Relaxed structures: Co2B

In Co2B, one Co atom in 16 was replaced by Zr, Hf or Re. All runs used one cell of 24 atoms, in which the atoms and the lattice relaxed.

Zr substituting for Co in Co2B (I4/mcm), 1 in 16, spin-polarized, relaxed in PBEsol:
{"group": "Imm2", "cell": {"a": 7.096, "b": 8.553, "c": 6.977}, "sites": [["B", "8e", 0.2328, 0.3491, 0.2553], ["B", "8e", 0.2499, 0.3726, 0.7534], ["Co", "2a", 0, 0, 0.3087], ["Co", "2b", 0, 0.5, 0.327], ["Co", "2b", 0, 0.5, 0.6676], ["Co", "4c", 0.1671, 0.5, 0.0005], ["Co", "4c", 0.1741, 0, 0.9907], ["Co", "4d", 0, 0.2468, 0.1634], ["Co", "4d", 0, 0.2548, 0.8369], ["Co", "8e", 0.1668, 0.2533, 0.5061], ["Zr", "2a", 0, 0, 0.6547]]}

Zr substituting for Co in Co2B (I4/mcm), 1 in 16, spin-polarized, relaxed in r2SCAN (doubtful):
{"group": "Imm2", "cell": {"a": 7.207, "b": 8.586, "c": 7.007}, "sites": [["B", "8e", 0.2335, 0.3497, 0.2544], ["B", "8e", 0.2479, 0.3769, 0.7527], ["Co", "2a", 0, 0, 0.3091], ["Co", "2b", 0, 0.5, 0.328], ["Co", "2b", 0, 0.5, 0.6674], ["Co", "4c", 0.1644, 0.5, 0.0007], ["Co", "4c", 0.1758, 0, 0.9923], ["Co", "4d", 0, 0.2463, 0.1679], ["Co", "4d", 0, 0.2572, 0.8349], ["Co", "8e", 0.1644, 0.2511, 0.5045], ["Zr", "2a", 0, 0, 0.6573]]}

Hf substituting for Co in Co2B (I4/mcm), 1 in 16, spin-polarized, relaxed in PBEsol:
{"group": "Imm2", "cell": {"a": 7.087, "b": 8.528, "c": 6.98}, "sites": [["B", "8e", 0.2338, 0.35, 0.255], ["B", "8e", 0.2498, 0.3728, 0.7529], ["Co", "2a", 0, 0, 0.3101], ["Co", "2b", 0, 0.5, 0.3279], ["Co", "2b", 0, 0.5, 0.6676], ["Co", "4c", 0.1673, 0.5, 0.0012], ["Co", "4c", 0.1737, 0, 0.9909], ["Co", "4d", 0, 0.2472, 0.1632], ["Co", "4d", 0, 0.2544, 0.837], ["Co", "8e", 0.1664, 0.2525, 0.5055], ["Hf", "2a", 0, 0, 0.656]]}

Hf substituting for Co in Co2B (I4/mcm), 1 in 16, spin-polarized, relaxed in r2SCAN (doubtful):
{"group": "Imm2", "cell": {"a": 7.19, "b": 8.565, "c": 7.008}, "sites": [["B", "8e", 0.2346, 0.3508, 0.2544], ["B", "8e", 0.2481, 0.3769, 0.7523], ["Co", "2a", 0, 0, 0.3108], ["Co", "2b", 0, 0.5, 0.3286], ["Co", "2b", 0, 0.5, 0.6675], ["Co", "4c", 0.1648, 0.5, 0.0009], ["Co", "4c", 0.1754, 0, 0.9924], ["Co", "4d", 0, 0.2467, 0.1679], ["Co", "4d", 0, 0.2565, 0.8347], ["Co", "8e", 0.1641, 0.2503, 0.5041], ["Hf", "2a", 0, 0, 0.6582]]}

Re substituting for Co in Co2B (I4/mcm), 1 in 16, spin-polarized, relaxed in PBEsol:
{"group": "Imm2", "cell": {"a": 7.015, "b": 8.425, "c": 6.974}, "sites": [["B", "8e", 0.2421, 0.359, 0.2527], ["B", "8e", 0.2494, 0.372, 0.7495], ["Co", "2a", 0, 0, 0.326], ["Co", "2b", 0, 0.5, 0.3309], ["Co", "2b", 0, 0.5, 0.6685], ["Co", "4c", 0.169, 0.5, 0.0002], ["Co", "4c", 0.1708, 0, 0.9958], ["Co", "4d", 0, 0.2485, 0.1643], ["Co", "4d", 0, 0.2535, 0.8363], ["Co", "8e", 0.1645, 0.2502, 0.5019], ["Re", "2a", 0, 0, 0.6648]]}

Re substituting for Co in Co2B (I4/mcm), 1 in 16, spin-polarized, relaxed in r2SCAN (doubtful):
{"group": "Imm2", "cell": {"a": 7.097, "b": 8.486, "c": 7.023}, "sites": [["B", "8e", 0.2444, 0.3656, 0.2526], ["B", "8e", 0.2496, 0.376, 0.7497], ["Co", "2a", 0, 0, 0.3277], ["Co", "2b", 0, 0.5, 0.3316], ["Co", "2b", 0, 0.5, 0.6664], ["Co", "4c", 0.166, 0.5, 0.9979], ["Co", "4c", 0.1715, 0, 0.0002], ["Co", "4d", 0, 0.2495, 0.17], ["Co", "4d", 0, 0.2541, 0.8323], ["Co", "8e", 0.1647, 0.2484, 0.4992], ["Re", "2a", 0, 0, 0.6678]]}
